Computed properties of Pt2Cu5Ni (I4/mmm)

Pt2Cu5Ni was built from PtNi3 (Pm-3m) by replacing 83.3% of the Ni by Cu in an ordered pattern.

How was it computed?
We optimised the atoms and lattice with plane-wave r2SCAN in our DFT code, keeping the symmetry. We then ran PBEsol+SOC (VASP) on the result. For comparison we relaxed it with the hybrid HSE06 (our DFT code) and PBEsol (our DFT code).

Computing times, on virtual CPUs of a shared AMD EPYC server
Method | k-points | One run
r2SCAN (our DFT code) | 10×10×10 | 84 s on 1 CPU
PBEsol (our DFT code) | 10×10×10 | 70 s on 1 CPU
PBEsol+SOC (VASP) | 10×10×10 | not given
r2SCAN+rVV10 (our DFT code) | 10×10×10 | 50 s on 1 CPU
HSE06 (our DFT code) | 8×8×8 | 53 s on 8 CPUs
PBEsol+DMFT (w2dynamics) | 8×8×8 | not given
One run is the wall time to compute the 8-atom cell from scratch, at fixed geometry with those k-points, plus any analysis of its bands, orbitals and charges, which differs between methods. DMFT's k-points and times are for primitive cells, which can have fewer atoms, and one run covers its bands and all the iterations of its loop.

The properties listed below are for a state with no moment on Ni. HSE06 tends to make a metal's bands too wide and its moments too large, so a GGA is often nearer to measurement. The density of states is a broadened average over interpolated bands, and can be 20% or more from the value at the Fermi level itself. A review of the runs doubts the volume per atom, density of states and formation energy from HSE06 (our DFT code), as a missing or small moment may come from starting with too little spin, or none.

Where are the atoms?
The crystal is tetragonal (I4/mmm). Its primitive cell in extended XYZ format, in Å:
8
Lattice="3.6649 0 3.683 0 3.6649 3.683 -3.6649 0 3.683" pbc="T T T"
Cu 0 1.832 1.841
Cu 0 1.832 5.524
Cu 1.832 0 1.841
Cu -1.832 0 1.841
Cu -1.832 1.832 3.683
Ni 1.832 1.832 3.683
Pt 0 0 0
Pt 0 0 3.683

What does the calculation predict?
Formation energy (eV/atom): r2SCAN gives −0.113, HSE06 gives −0.112, PBEsol gives −0.096
Volume per atom (Å³): r2SCAN gives 12.37, HSE06 gives 12.62, PBEsol gives 12.20
Bulk modulus (GPa): PBEsol gives 207
Density of states within 0.4 eV of E_F (states/eV per atom): r2SCAN gives 0.79, HSE06 gives 0.40, PBEsol gives 0.88, PBEsol+SOC gives 0.87
Shear modulus (GPa): PBEsol gives 70
Debye temperature from elasticity (K): PBEsol gives 336

It has no band gap in r2SCAN, and the states at the Fermi level are mainly Ni d, Cu d and Pt d. It has none in HSE06 either. Dynamical mean-field theory (PBEsol+DMFT in w2dynamics; U = 8.5 eV and J = 0.93 eV on Ni d) describes the paramagnet at 600 K. Such results depend on U and J. The paramagnet is a Fermi liquid. It has a mass enhancement of 1.5 and no large unscreened d moment.

What is known of its stability?
At 0 K, r2SCAN finds no imaginary vibration at the zone centre. Its r2SCAN energy of mixing from PtNi3 and PtCu3 in the Pm-3m structure is +34 meV/atom.